Relaxed structures: MgZnO2

In MgZnO2, every Zn atom was replaced by Co or Cu. Each began in the structure of MgZnO2, and the atoms and the lattice relaxed within its symmetry.

MgCoO2 (Pmn21), spin-polarized, not the ground state, relaxed in PBE:
{"group": "Pmn2_1", "cell": {"a": 3.282, "b": 5.664, "c": 5.191}, "sites": [["Co", "2a", 0, 0.0818, 0.5043], ["Mg", "2a", 0, 0.4177, 0.9995], ["O", "2a", 0, 0.0842, 0.1196], ["O", "2a", 0, 0.4186, 0.616]]}
